Nb2CoInS2 (Pm)

This crystal was derived from Nb2CoAlS2 (Pm; itself made from CoSbS by substitution) by replacing Al by In.

Method
Structure relaxed by PBE in the program GPAW. Also run on that structure: SCAN (VASP). Relaxed separately: the machine-learned potential PET-OMat-S and PBEsol (Quantum ESPRESSO).

Computing times, on virtual CPUs of a shared server
Method | k-points | One run
PBE (GPAW) | 7×12×9 | 2.3 min on 8 CPUs
PBEsol (Quantum ESPRESSO) | 7×12×9 | not given
SCAN (VASP) | 7×12×9 | not given
PET-OMat-S | n/a | under 1 s on 1 CPU
One run is the wall time to compute the 6-atom cell from scratch, at fixed geometry with those k-points, plus any analysis of its bands, orbitals and charges, which differs between methods.

The density of states is a broadened average over interpolated bands, and can be 20% or more from the value at the Fermi level itself. The properties listed below are for a state with no moment on Co. The formation energy's elemental references include the S8 molecule.

Properties
Property | Method and value
Formation energy (eV/atom) | PBE gives −0.467, PET-OMat-S gives −0.438, PBEsol gives −0.566
Volume per atom (Å³) | PBE gives 16.64, PET-OMat-S gives 16.72, PBEsol gives 15.90
Bulk modulus (GPa) | PET-OMat-S gives 134
Density of states at E_F (states/eV per atom) | PBE gives 0.54, SCAN gives 0.48, PBEsol gives 0.47

It has no band gap in PBE, and the states at the Fermi level are mainly Nb d and Co d.

Stability
At 0 K, PET-OMat-S finds no imaginary vibration in a supercell of 24 atoms.

Structure
data_Nb2CoInS2
_symmetry_space_group_name_H-M 'Pm'
_symmetry_Int_Tables_number 6
_cell_length_a 5.249
_cell_length_b 3.291
_cell_length_c 6.13
_cell_angle_alpha 90
_cell_angle_beta 109.46
_cell_angle_gamma 90
loop_
_atom_site_label
_atom_site_fract_x
_atom_site_fract_y
_atom_site_fract_z
In1 0.513 0.5 0.7224
S1 0.8351 0.5 0.4644
S2 0.2321 0 0.2204
Co1 0.1229 0 0.5446
Nb1 0.6979 0 0.1394
Nb2 0.0837 0.5 0.9089